Relaxed structures: CaAl2

Superlattices of CaAl2 and CaIn2 were built with (001) interfaces. Each has n planes of Al and then n of In, and n was varied. Each stands free: its atoms and lattice relaxed, so the two kinds of layer share one in-plane lattice. The two pure crystals are given unstrained, in the same structure.

CaAlIn (Imma), 1 + 1 superlattice, relaxed in PBEsol (VASP):
{"group": "Imma", "cell": {"a": 5.675, "b": 6.018, "c": 8.213}, "sites": [["Al", "4c", 0.25, 0.25, 0.25], ["Ca", "4e", 0, 0.25, 0.8786], ["In", "4b", 0, 0, 0.5]]}

CaAlIn (P-4m2), 2 + 2 superlattice, relaxed in PBEsol (VASP):
{"group": "P-4m2", "cell": {"a": 5.831, "c": 8.282}, "sites": [["Al", "4k", 0.2549, 0.5, 0.8873], ["Ca", "1a", 0, 0, 0], ["Ca", "1c", 0.5, 0.5, 0.5], ["Ca", "2g", 0, 0.5, 0.2412], ["In", "4j", 0, 0.252, 0.6375]]}
